Relaxed structures: ZrTaW2Si8

A uniaxial stress strained ZrTaW2Si8 along [100]. Positive strain is tensile. Indices refer to the conventional cell of the ordered crystal (C222). The atoms and the rest of the lattice relaxed, so that the only stress is the imposed one.

ZrTaW2Si8 (C222), -1% uniaxial strain along [100], relaxed in PBEsol:
{"group": "C222", "cell": {"a": 8.327, "b": 8.645, "c": 4.741}, "sites": [["Si", "4e", 0.1529, 0, 0], ["Si", "4f", 0.1552, 0.5, 0.5], ["Si", "8l", 0.0957, 0.2478, 0.7458], ["Ta", "2d", 0, 0, 0.5], ["W", "4k", 0.25, 0.25, 0.2425], ["Zr", "2b", 0, 0.5, 0]]}

ZrTaW2Si8 (C222), -2% uniaxial strain along [100], relaxed in PBEsol:
{"group": "C222", "cell": {"a": 8.243, "b": 8.683, "c": 4.743}, "sites": [["Si", "4e", 0.1533, 0, 0], ["Si", "4f", 0.1559, 0.5, 0.5], ["Si", "8l", 0.0945, 0.2478, 0.7458], ["Ta", "2d", 0, 0, 0.5], ["W", "4k", 0.25, 0.25, 0.242], ["Zr", "2b", 0, 0.5, 0]]}

ZrTaW2Si8 (C222), -3% uniaxial strain along [100], relaxed in PBEsol:
{"group": "C222", "cell": {"a": 8.159, "b": 8.726, "c": 4.745}, "sites": [["Si", "4e", 0.1538, 0, 0], ["Si", "4f", 0.1566, 0.5, 0.5], ["Si", "8l", 0.0933, 0.2478, 0.7458], ["Ta", "2d", 0, 0, 0.5], ["W", "4k", 0.25, 0.25, 0.2414], ["Zr", "2b", 0, 0.5, 0]]}

ZrTaW2Si8 (C222), -3% uniaxial strain along [100], other dimensions held, relaxed in PBEsol:
{"group": "C222", "cell": {"a": 8.159, "b": 8.613, "c": 4.737}, "sites": [["Si", "4e", 0.1536, 0, 0], ["Si", "4f", 0.1562, 0.5, 0.5], ["Si", "8l", 0.0938, 0.2479, 0.746], ["Ta", "2d", 0, 0, 0.5], ["W", "4k", 0.25, 0.25, 0.242], ["Zr", "2b", 0, 0.5, 0]]}
